Relaxed structures: SnSiC

A uniaxial stress strained SnSiC along [1-100]. Positive strain is tensile. Indices refer to the conventional cell of the ordered crystal (P-3m1). The atoms and the rest of the lattice relaxed, so that the only stress is the imposed one.

SnSiC (P-3m1), relaxed in r2SCAN (our DFT code):
{"group": "P-3m1", "cell": {"a": 3.654, "c": 9.273}, "sites": [["C", "2c", 0, 0, 0.0842], ["Si", "2d", "1/3", "2/3", 0.5469], ["Sn", "2d", "1/3", "2/3", 0.8283]]}

SnSiC (P-3m1), relaxed in SOGGA (VASP):
{"group": "P-3m1", "cell": {"a": 3.616, "c": 9.262}, "sites": [["C", "2c", 0, 0, 0.0829], ["Si", "2d", "1/3", "2/3", 0.5485], ["Sn", "2d", "1/3", "2/3", 0.8276]]}

SnSiC (P-3m1), -3% uniaxial strain along [1-100], relaxed in r2SCAN (our DFT code):
{"group": "C2/m", "cell": {"a": 6.139, "b": 3.678, "c": 9.312, "beta": 90.56}, "sites": [["C", "4i", 0.0024, 0, 0.0836], ["Si", "4i", 0.1683, 0.5, 0.4521], ["Sn", "4i", 0.1666, 0.5, 0.1724]]}

SnSiC (P-3m1), -3% uniaxial strain along [1-100], relaxed in PBEsol (our DFT code):
{"group": "C2/m", "cell": {"a": 6.102, "b": 3.659, "c": 9.316, "beta": 90.63}, "sites": [["C", "4i", 0.002, 0, 0.0822], ["Si", "4i", 0.1684, 0.5, 0.4511], ["Sn", "4i", 0.1658, 0.5, 0.1729]]}

SnSiC (P-3m1), -3% uniaxial strain along [1-100], relaxed in SOGGA (VASP):
{"group": "C2/m", "cell": {"a": 6.075, "b": 3.642, "c": 9.304, "beta": 90.74}, "sites": [["C", "4i", 0.0024, 0, 0.0823], ["Si", "4i", 0.1683, 0.5, 0.4504], ["Sn", "4i", 0.1663, 0.5, 0.1731]]}

SnSiC (P-3m1), -3% uniaxial strain along [1-100], relaxed in HSE06 (our DFT code):
{"group": "C2/m", "cell": {"a": 6.108, "b": 3.664, "c": 9.276, "beta": 90.52}, "sites": [["C", "4i", 0.0025, 0, 0.0843], ["Si", "4i", 0.1684, 0.5, 0.4514], ["Sn", "4i", 0.167, 0.5, 0.1713]]}

SnSiC (P-3m1), -1.5% uniaxial strain along [1-100], relaxed in r2SCAN (our DFT code):
{"group": "C2/m", "cell": {"a": 6.233, "b": 3.666, "c": 9.291, "beta": 90.22}, "sites": [["C", "4i", 0.0013, 0, 0.084], ["Si", "4i", 0.1675, 0.5, 0.4526], ["Sn", "4i", 0.1668, 0.5, 0.172]]}

SnSiC (P-3m1), -1.5% uniaxial strain along [1-100], relaxed in PBEsol (our DFT code):
{"group": "C2/m", "cell": {"a": 6.197, "b": 3.645, "c": 9.296, "beta": 90.34}, "sites": [["C", "4i", 0.0013, 0, 0.0825], ["Si", "4i", 0.1674, 0.5, 0.4516], ["Sn", "4i", 0.1666, 0.5, 0.1726]]}

SnSiC (P-3m1), -1.5% uniaxial strain along [1-100], relaxed in SOGGA (VASP):
{"group": "C2/m", "cell": {"a": 6.169, "b": 3.629, "c": 9.284, "beta": 90.37}, "sites": [["C", "4i", 0.0014, 0, 0.0826], ["Si", "4i", 0.1674, 0.5, 0.451], ["Sn", "4i", 0.1667, 0.5, 0.1728]]}

SnSiC (P-3m1), -1.5% uniaxial strain along [1-100], relaxed in HSE06 (our DFT code):
{"group": "C2/m", "cell": {"a": 6.203, "b": 3.649, "c": 9.262, "beta": 90.23}, "sites": [["C", "4i", 0.0012, 0, 0.0845], ["Si", "4i", 0.1675, 0.5, 0.4519], ["Sn", "4i", 0.1669, 0.5, 0.1712]]}

SnSiC (P-3m1), +1.5% uniaxial strain along [1-100], relaxed in r2SCAN (our DFT code):
{"group": "C2/m", "cell": {"a": 6.423, "b": 3.642, "c": 9.258, "beta": 90.22}, "sites": [["C", "4i", 0.001, 0, 0.0843], ["Si", "4i", 0.1659, 0.5, 0.5464], ["Sn", "4i", 0.1666, 0.5, 0.8284]]}

SnSiC (P-3m1), +1.5% uniaxial strain along [1-100], relaxed in PBEsol (our DFT code):
{"group": "C2/m", "cell": {"a": 6.385, "b": 3.619, "c": 9.257, "beta": 90.24}, "sites": [["C", "4i", 0.0013, 0, 0.083], ["Si", "4i", 0.1659, 0.5, 0.5473], ["Sn", "4i", 0.1666, 0.5, 0.828]]}

SnSiC (P-3m1), +1.5% uniaxial strain along [1-100], relaxed in SOGGA (VASP):
{"group": "C2/m", "cell": {"a": 6.357, "b": 3.602, "c": 9.242, "beta": 90.27}, "sites": [["C", "4i", 0.0015, 0, 0.0832], ["Si", "4i", 0.1658, 0.5, 0.5479], ["Sn", "4i", 0.1665, 0.5, 0.8279]]}

SnSiC (P-3m1), +1.5% uniaxial strain along [1-100], relaxed in HSE06 (our DFT code):
{"group": "C2/m", "cell": {"a": 6.392, "b": 3.625, "c": 9.232, "beta": 90.19}, "sites": [["C", "4i", 0.001, 0, 0.0847], ["Si", "4i", 0.1659, 0.5, 0.5471], ["Sn", "4i", 0.1664, 0.5, 0.829]]}

SnSiC (P-3m1), +3% uniaxial strain along [1-100], relaxed in r2SCAN (our DFT code):
{"group": "C2/m", "cell": {"a": 6.518, "b": 3.633, "c": 9.24, "beta": 90.39}, "sites": [["C", "4i", 0.0016, 0, 0.0843], ["Si", "4i", 0.1652, 0.5, 0.5458], ["Sn", "4i", 0.1667, 0.5, 0.8286]]}

SnSiC (P-3m1), +3% uniaxial strain along [1-100], relaxed in PBEsol (our DFT code):
{"group": "C2/m", "cell": {"a": 6.48, "b": 3.611, "c": 9.231, "beta": 90.36}, "sites": [["C", "4i", 0.0017, 0, 0.0833], ["Si", "4i", 0.1651, 0.5, 0.5467], ["Sn", "4i", 0.1671, 0.5, 0.8285]]}

SnSiC (P-3m1), +3% uniaxial strain along [1-100], relaxed in SOGGA (VASP):
{"group": "C2/m", "cell": {"a": 6.451, "b": 3.593, "c": 9.217, "beta": 90.42}, "sites": [["C", "4i", 0.0021, 0, 0.0835], ["Si", "4i", 0.1651, 0.5, 0.5473], ["Sn", "4i", 0.1668, 0.5, 0.8283]]}

SnSiC (P-3m1), +3% uniaxial strain along [1-100], relaxed in HSE06 (our DFT code):
{"group": "C2/m", "cell": {"a": 6.486, "b": 3.616, "c": 9.215, "beta": 90.34}, "sites": [["C", "4i", 0.0016, 0, 0.0848], ["Si", "4i", 0.1652, 0.5, 0.5465], ["Sn", "4i", 0.1662, 0.5, 0.8291]]}

SnSiC (P-3m1), +3% uniaxial strain along [1-100], other dimensions held, relaxed in r2SCAN (our DFT code):
{"group": "C2/m", "cell": {"a": 6.518, "b": 3.654, "c": 9.273, "beta": 90.0}, "sites": [["C", "4i", 0.0008, 0, 0.916], ["Si", "4i", 0.1652, 0.5, 0.4543], ["Sn", "4i", 0.1674, 0.5, 0.1713]]}

SnSiC (P-3m1), +3% uniaxial strain along [1-100], other dimensions held, relaxed in PBEsol (our DFT code):
{"group": "C2/m", "cell": {"a": 6.48, "b": 3.632, "c": 9.276, "beta": 90.0}, "sites": [["C", "4i", 0.0008, 0, 0.9171], ["Si", "4i", 0.1651, 0.5, 0.4533], ["Sn", "4i", 0.1679, 0.5, 0.1713]]}

SnSiC (P-3m1), +3% uniaxial strain along [1-100], other dimensions held, relaxed in SOGGA (VASP):
{"group": "C2/m", "cell": {"a": 6.451, "b": 3.616, "c": 9.261, "beta": 90.0}, "sites": [["C", "4i", 0.001, 0, 0.9169], ["Si", "4i", 0.165, 0.5, 0.4528], ["Sn", "4i", 0.1679, 0.5, 0.1716]]}

SnSiC (P-3m1), +3% uniaxial strain along [1-100], other dimensions held, relaxed in HSE06 (our DFT code):
{"group": "C2/m", "cell": {"a": 6.486, "b": 3.636, "c": 9.248, "beta": 90.0}, "sites": [["C", "4i", 0.0009, 0, 0.9155], ["Si", "4i", 0.1652, 0.5, 0.4536], ["Sn", "4i", 0.1669, 0.5, 0.1707]]}
